Relaxed structures: K3GaP2

In K3GaP2, every K atom was replaced by Rb or Cs. Each began in the structure of K3GaP2, and the atoms and the lattice relaxed within its symmetry.

Rb3GaP2 (C2/c), held on the lattice of K3GaP2, relaxed in PBE (VASP):
{"group": "C2/c", "cell": {"a": 13.667, "b": 8.744, "c": 7.882, "beta": 105.81}, "sites": [["Ga", "4e", 0, 0.2598, 0.75], ["P", "8f", 0.1366, 0.2803, 0.665], ["Rb", "4e", 0, 0.3501, 0.25], ["Rb", "8f", 0.2205, 0.0204, 0.9899]]}
